Cubic Fe3Zn from first principles

This crystal was modelled from Fe3Ga (Fm-3m) by replacing Ga by Zn.

How was it computed?
Structure relaxed by PBEsol in the program VASP. Also run on that structure: the hybrid HSE06 (VASP) and v2-sregTM (VASP). Relaxed separately: the machine-learned potential SevenNet-l3i5.

Computing times, on virtual CPUs of a shared AMD EPYC server
Method | k-points | One run
PBEsol (VASP) | 11×11×11 | not given
v2-sregTM (VASP) | 11×11×11 | not given
r2SCAN (GPAW) | 11×11×11 | 8.8 min on 6 CPUs
HSE06 (VASP) | 10×10×10 | not given
RPA@PBEsol (VASP) | n/a | not given
SevenNet-l3i5 | n/a | under 1 s on 1 CPU
PBEsol+DMFT (w2dynamics) | 18×18×18 | not given
One run is the wall time to compute the 4-atom cell from scratch, at fixed geometry with those k-points, plus any analysis of its bands, orbitals and charges, which differs between methods. HSE06 (VASP) takes its exact exchange from every second k-point along each axis. The RPA's time for a cell covers about twenty starts of its program, on the primitive cell and several k-meshes, which count as one run. DMFT's k-points and times are for primitive cells, which can have fewer atoms, and one run covers its bands and all the iterations of its loop.

The Fermi velocity is from interpolated bands, which at times puts it 10 to 20% too low. HSE06 tends to make a metal's bands too wide and its moments too large, so a GGA is often nearer to measurement. v2-sregTM is a simplified and regularised form of Tao and Mo's meta-GGA. The density of states is a broadened average over interpolated bands, and can be 20% or more from the value at the Fermi level itself. The spins were started parallel, and another order may lie lower.

Where are the atoms?
The crystal is cubic (Fm-3m). Its primitive cell in POSCAR format:
Fe3Zn
1.0
0 2.8431 2.8431
2.8431 0 2.8431
2.8431 2.8431 0
Fe Zn
3 1
Direct
0 0 0
0.25 0.25 0.25
0.75 0.75 0.75
0.5 0.5 0.5

What does the calculation predict?
Formation energy (eV/atom): PBEsol gives 0.070, SevenNet-l3i5 gives 0.045
Spin moment per atom (μB): PBEsol gives 1.69, HSE06 gives 2.06, v2-sregTM gives 1.80
Volume per atom (Å³): PBEsol gives 11.49, SevenNet-l3i5 gives 11.87
Density of states at E_F (states/eV per atom): PBEsol gives 1.04, HSE06 gives 0.25, v2-sregTM gives 0.93
Highest phonon at Γ (cm⁻¹): PBEsol gives 289, SevenNet-l3i5 gives 255
Mean Fermi velocity (10⁵ m/s): PBEsol gives 2.0, v2-sregTM gives 2.5

It has no band gap in PBEsol, and the states at the Fermi level are mainly Fe d. It has none in HSE06 either. r2SCAN in the program GPAW disagrees on the mean Fermi velocity, giving 4.9 × 10⁵ m/s. Dynamical mean-field theory (PBEsol+DMFT in w2dynamics; U = 6.6 eV and J = 0.82 eV on Fe d) describes the paramagnet at 600 K. Such results depend on U and J. The paramagnet is a bad metal, in which d electrons of Fe scatter too strongly to form quasiparticles, so it has no mass enhancement. It has unscreened d moments of up to 2.1 μB.

What is known of its stability?
At 0 K, PBEsol finds it unstable against strain, though r2SCAN in the program GPAW finds no imaginary vibration at the zone centre. In PBEsol it is unstable against its elements. The RPA's numerical error is about 5 meV per atom in a crystal with a clear gap and 15 in one without (40 in a magnetic metal), or at times three times that, so it doesn't resolve smaller differences. Its formation energies count from magnetic elements whose own energies can be 0.1 to 0.2 eV per atom off. In RPA@PBEsol (VASP), at the PBEsol geometry and so with some strain energy, this crystal's formation energy from the elements is 0.020 eV/atom.